Relaxed structures: NaKCl2

One point defect at a time was put into NaKCl2: Na vacancy; K vacancy; O interstitial. The perfect cell has 28 atoms. Its lattice was held, and the atoms relaxed.

A neutral Na vacancy in NaKCl2 (R-3m), 28-atom cell, spin-polarized, relaxed in PBE (GPAW):
{"group": "R-3", "cell": {"a": 11.252, "c": 21.077}, "sites": [["Cl", "6c", 0, 0, 0.2569], ["Cl", "18f", 0.0488, 0.2372, 0.4082], ["Cl", "18f", 0.0561, 0.2618, 0.9236], ["K", "3b", 0, 0, 0.5], ["K", "18f", 0.0535, 0.2348, 0.1602], ["Na", "18f", 0.0442, 0.2366, 0.667]]}

A neutral K vacancy in NaKCl2 (R-3m), 28-atom cell, spin-polarized, relaxed in PBE (GPAW):
{"group": "R-3", "cell": {"a": 11.252, "c": 21.077}, "sites": [["Cl", "6c", 0, 0, 0.2439], ["Cl", "18f", 0.0471, 0.237, 0.4249], ["Cl", "18f", 0.0531, 0.2458, 0.9023], ["K", "18f", 0.0516, 0.246, 0.6661], ["Na", "3b", 0, 0, 0.5], ["Na", "18f", 0.0528, 0.2352, 0.1657]]}

A neutral O interstitial in NaKCl2 (R-3m), 28-atom cell, relaxed in PBE (GPAW):
29
Lattice="6.3793 -1.2277 -7.0256 -4.2529 -4.9108 -7.0256 -2.1264 6.1385 -7.0256" pbc="T T T"
Cl -0.182 -0.033 -15.962
K -0.007 -2.489 -14.053
K 2.069 1.147 -14.068
K -2.183 1.228 -13.985
K 4.195 4.849 -14.002
Cl -0.06 -4.929 -12.101
Cl 2.127 -1.316 -12.075
Cl -4.301 2.417 -12.056
Cl 4.204 2.399 -12.092
Cl -0.014 2.458 -12.098
Cl -2.087 -1.221 -12.02
Na 0.143 -0.148 -10.61
Na -2.21 3.87 -10.646
Na 2.078 -3.762 -10.509
Na -2.15 -3.708 -10.501
Na 4.204 -0.043 -10.532
Na 2.058 3.662 -10.525
Na -4.379 -0.066 -10.416
Cl -1.726 1.467 -9.188
Cl -4.346 -2.618 -8.969
Cl 4.219 -2.51 -8.965
Cl 2.083 1.207 -8.95
Cl -0.026 -2.488 -8.945
Cl -0.056 4.898 -8.946
O -3.087 0.661 -8.631
K -2.209 -1.279 -7.071
K 2.107 -1.255 -7.037
K 0.089 2.533 -6.89
Cl -0.042 0.014 -5.147
